Relaxed structures: CdSnO3

Films of CdSnO3 with (001) faces were cut to different thicknesses. Each has the bulk's composition, and bare surfaces. Indices refer to the conventional cell of the ordered crystal (C2/m). The in-plane lattice was held at the bulk's, and all atoms relaxed.

CdSnO3 (C2/m), relaxed in PBEsol (Quantum ESPRESSO):
{"group": "C2/m", "cell": {"a": 11.925, "b": 3.249, "c": 7.329, "beta": 106.47}, "sites": [["Cd", "4i", 0.1365, 0.5, 0.3521], ["O", "4i", 0.044, 0.5, 0.8145], ["O", "4i", 0.1628, 0, 0.5636], ["O", "4i", 0.2152, 0, 0.1252], ["Sn", "4i", 0.1516, 0, 0.8303]]}

The (001) surface of CdSnO3 (C2/m), 7.0 Å film, relaxed in PBEsol (Quantum ESPRESSO):
10
Lattice="3.2495 0 0 -1.6247 5.9636 0 0 0 18.2746" pbc="T T F"
O 1.625 2.86 5.511
Sn 0 2.166 6.497
O 1.625 0.945 7.231
O 0 3.221 8.218
Cd 0 5.397 8.668
Cd 1.625 2.662 9.606
O 1.625 4.838 10.056
O 1.625 1.15 11.043
Sn 1.625 5.893 11.777
O 0 5.199 12.764

The (001) surface of CdSnO3 (C2/m), 14.1 Å film, relaxed in PBEsol (Quantum ESPRESSO):
20
Lattice="3.2495 0 0 -1.6247 5.9636 0 0 0 25.3057" pbc="T T F"
O 1.625 3.312 6.199
O 1.625 0.792 6.821
Sn 0 2.159 6.76
Cd 0 5.048 8.075
O 0 2.862 8.64
O 1.625 5.174 9.573
Cd 1.625 2.964 10.142
O 1.625 1.165 11.316
Sn 1.625 5.875 11.448
O 0 4.395 11.779
O 1.625 5.759 13.526
Sn 0 4.279 13.858
O 1.625 3.025 13.99
Cd 1.625 1.227 15.163
O 0 4.98 15.732
O 0 1.328 16.666
Cd 1.625 5.105 17.231
Sn 0 2.031 18.545
O 1.625 3.399 18.485
O 1.625 0.878 19.107

The (001) surface of CdSnO3 (C2/m), 21.1 Å film, relaxed in PBEsol (Quantum ESPRESSO):
30
Lattice="3.2495 0 0 -1.6247 5.9636 0 0 0 32.3367" pbc="T T F"
O 1.625 3.259 6.157
Sn 0 2.106 6.719
O 1.625 0.739 6.779
Cd 0 4.995 8.032
O 0 2.811 8.6
O 1.625 5.125 9.534
Cd 1.625 2.919 10.104
O 1.625 1.122 11.276
Sn 1.625 5.831 11.409
O 0 4.356 11.747
O 1.625 5.727 13.49
Sn 0 4.253 13.827
O 1.625 2.998 13.961
Cd 1.625 1.205 15.138
O 0 4.961 15.701
O 0 1.325 16.636
Cd 1.625 5.08 17.199
O 1.625 3.287 18.376
Sn 0 2.032 18.509
O 1.625 0.558 18.847
O 0 1.93 20.59
Sn 1.625 0.454 20.928
O 1.625 5.163 21.061
Cd 1.625 3.367 22.233
O 1.625 1.16 22.802
O 0 3.475 23.737
Cd 0 1.29 24.304
Sn 0 4.179 25.617
O 1.625 5.547 25.557
O 1.625 3.027 26.18
